Relaxed structures: TiSi3O8

In TiSi3O8, one O atom in 24 (site 3 of 4) was replaced by N or S. All runs used one cell of 36 atoms, in which the atoms and the lattice relaxed.

TiSi3O8 (P3), relaxed in r2SCAN:
{"group": "P3", "cell": {"a": 5.196, "c": 8.887}, "sites": [["O", "1a", 0, 0, 0.2346], ["O", "1c", "2/3", "1/3", 0.7541], ["O", "3d", 0.3333, 0.2173, 0.9934], ["O", "3d", 0.3521, 0.07, 0.5107], ["Si", "1a", 0, 0, 0.0529], ["Si", "1c", "2/3", "1/3", 0.574], ["Si", "1c", "2/3", "1/3", 0.9346], ["Ti", "1a", 0, 0, 0.4376]]}

N substituting for O (site 3 of 4) in TiSi3O8 (P3), 1 in 24, spin-polarized, relaxed in r2SCAN:
{"group": "R3", "cell": {"a": 9.006, "c": 26.782}, "sites": [["N", "3a", 0, 0, 0.2545], ["O", "3a", 0, 0, 0.5861], ["O", "3a", 0, 0, 0.9241], ["O", "9b", 0.0009, 0.6833, 0.7487], ["O", "9b", 0.07, 0.8588, 0.8326], ["O", "9b", 0.071, 0.8579, 0.1605], ["O", "9b", 0.0725, 0.8608, 0.4947], ["O", "9b", 0.1828, 0.6991, 0.0051], ["O", "9b", 0.1829, 0.6997, 0.3325], ["O", "9b", 0.1829, 0.1501, 0.0041], ["Si", "3a", 0, 0, 0.3183], ["Si", "3a", 0, 0, 0.6463], ["Si", "3a", 0, 0, 0.9843], ["Si", "9b", 0.0004, 0.6709, 0.6889], ["Si", "9b", 0.0043, 0.6672, 0.4751], ["Ti", "3a", 0, 0, 0.1842], ["Ti", "3a", 0, 0, 0.5188], ["Ti", "3a", 0, 0, 0.8567]]}

N substituting for O (site 3 of 4) in TiSi3O8 (P3), 1 in 24, spin-polarized, relaxed in PBEsol:
{"group": "R3", "cell": {"a": 9.072, "c": 26.817}, "sites": [["N", "3a", 0, 0, 0.746], ["O", "3a", 0, 0, 0.0765], ["O", "3a", 0, 0, 0.4137], ["O", "9b", 0.014, 0.6674, 0.9179], ["O", "9b", 0.0288, 0.8478, 0.6621], ["O", "9b", 0.0289, 0.8479, 0.9963], ["O", "9b", 0.0291, 0.8477, 0.3338], ["O", "9b", 0.1901, 0.7347, 0.5055], ["O", "9b", 0.1909, 0.7328, 0.8343], ["O", "9b", 0.1932, 0.7359, 0.1715], ["Si", "3a", 0, 0, 0.0161], ["Si", "3a", 0, 0, 0.3533], ["Si", "3a", 0, 0, 0.6823], ["Si", "9b", 0.0009, 0.6704, 0.1913], ["Si", "9b", 0.0035, 0.6671, 0.9779], ["Ti", "3a", 0, 0, 0.1437], ["Ti", "3a", 0, 0, 0.4809], ["Ti", "3a", 0, 0, 0.8156]]}

S substituting for O (site 3 of 4) in TiSi3O8 (P3), 1 in 24, relaxed in r2SCAN:
36
Lattice="-7.7326 4.517 0.1475 -7.6867 -4.4403 -0.0087 5.0591 0.1311 8.7626" pbc="T T T"
O -6.433 -3.684 0.071
O -9.051 -3.403 0.242
O -9.041 0.733 0.248
Si -5.089 -2.839 0.308
O -10.688 -1.317 0.324
O -8.028 3.154 0.254
Si -7.783 1.628 0.698
O -3.947 0.713 0.856
Si -2.649 1.685 0.965
O -4.694 -2.88 1.871
O -7.623 1.559 2.3
O -2.309 1.897 2.524
Si -5.108 -3.091 3.408
O -6.7 -3.424 3.521
Si -7.782 1.42 3.895
Si -2.608 1.517 4.056
O -12.034 0.185 4.22
O -4.151 1.088 4.246
O -4.742 -1.768 4.26
O -9.321 1.137 4.3
O -6.875 0.201 4.457
O -1.657 0.28 4.517
O -7.294 2.788 4.622
Ti 0.1 0.015 4.731
Ti -5.196 -0.179 4.976
O -2.264 2.791 4.993
Ti -10.487 0.057 5.148
S 0.888 0.968 6.679
O -4.959 -0.133 6.765
O -10.635 0.452 6.903
Si -5.268 0.185 8.317
Si -2.799 -4.143 8.366
O -6.539 1.185 8.377
Si 0.004 0.404 8.513
O -0.281 -1.181 8.61
O -1.379 1.189 8.772

S substituting for O (site 3 of 4) in TiSi3O8 (P3), 1 in 24, relaxed in PBEsol:
36
Lattice="-7.7145 4.5285 0.0826 -7.705 -4.512 -0.06 5.1267 0.1379 8.8807" pbc="T T T"
O -5.431 -1.437 0.011
O -9.141 -3.589 0.131
O -9.079 0.646 0.056
O -8.037 3.067 0.123
O -6.506 -3.83 0.237
O -10.703 -1.438 0.251
Si -5.14 -2.984 0.4
Si -7.806 1.52 0.526
O -4.029 0.682 0.852
Si -2.69 1.612 0.935
O -4.629 -3.071 1.935
O -7.649 1.386 2.131
O -2.311 1.794 2.497
Si -5.057 -3.026 3.49
O -6.664 -3.286 3.645
Si -7.75 1.481 3.739
O -4.66 -1.597 4.142
Si -2.538 1.609 4.082
O -9.275 1.262 4.261
O -7.235 2.936 4.251
O -11.992 0.33 4.393
O -6.82 0.332 4.419
O -4.081 1.241 4.416
O -1.581 0.41 4.651
O -9.829 -1.538 4.797
Ti 0.166 0.069 4.759
Ti -5.163 -0.081 4.967
Ti -10.365 0.135 5.143
O -5.045 -0.25 6.756
S 1.118 0.499 6.807
O -10.379 0.412 6.926
Si -5.272 0.074 8.329
O -6.553 1.068 8.434
Si -2.739 -4.275 8.457
Si 0.048 0.259 8.609
O -1.336 1.101 8.681
